Crystal record: Mg5Zn2Se3Te4 (R3m)

This crystal was derived from Cd5Zn2Se3Te4 (R3m; itself made from CdTe by substitution) by replacing Cd by Mg.

VASP relaxed the cell in r2SCAN, with PBE PAW potentials (Mg, Zn, Se, Te), a 450 eV cutoff, Gaussian smearing of 0.02 eV. That geometry also served for the hybrid HSE06 (VASP). A copy was also relaxed with PBEsol (VASP).

Computing times, on virtual CPUs of a shared Intel Xeon server
Method | k-points | One run
r2SCAN (VASP) | 7×7×7 | 5.4 min on 8 CPUs
PBEsol (VASP) | 7×7×7 | 4.8 min on 2 CPUs
LMBJ (VASP) | 7×7×7 | 10 min on 2 CPUs
r2SCAN-L (VASP) | 7×7×7 | 11 min on 4 CPUs
HSE06 (VASP) | 4×4×4 | 17 min on 16 CPUs
One run is the wall time to compute the 14-atom cell from scratch, at fixed geometry with those k-points, plus any analysis of its bands, orbitals and charges, which differs between methods.

Spin-orbit coupling is left out of the properties listed below, though the crystal holds Te.

The crystal is trigonal (R3m). Its primitive cell in extended XYZ format, in Å:
14
Lattice="3.7583 -2.1699 0 0 -4.3397 0 -1.2528 2.1699 -24.8708" pbc="T T T"
Zn 1.253 -2.17 -17.986
Zn 1.253 -2.17 -6.697
Se 2.506 -4.34 -22.427
Se 1.253 -2.17 -4.231
Se 2.506 -4.34 -0.904
Mg 0 0 -0.131
Mg 0 0 -21.666
Mg 2.506 -4.34 -14.265
Mg 0 0 -10.388
Mg 2.506 -4.34 -3.483
Te 0 0 -18.865
Te 1.253 -2.17 -15.337
Te 2.506 -4.34 -11.473
Te 0 0 -7.589

Band gap (eV): r2SCAN gives 1.97, HSE06 gives 2.29, PBEsol gives 1.31
Formation energy (eV/atom): r2SCAN gives −1.067, PBEsol gives −0.845
Volume per atom (Å³): r2SCAN gives 28.97, PBEsol gives 28.68
Harmonic-mean electron mass (m_e): r2SCAN gives 0.174, PBEsol gives 0.142

In r2SCAN the gap is direct; the valence edge is mainly Te p.

At 0 K, the machine-learned potential PET-OMAD-S finds no imaginary vibration in a supercell of 56 atoms.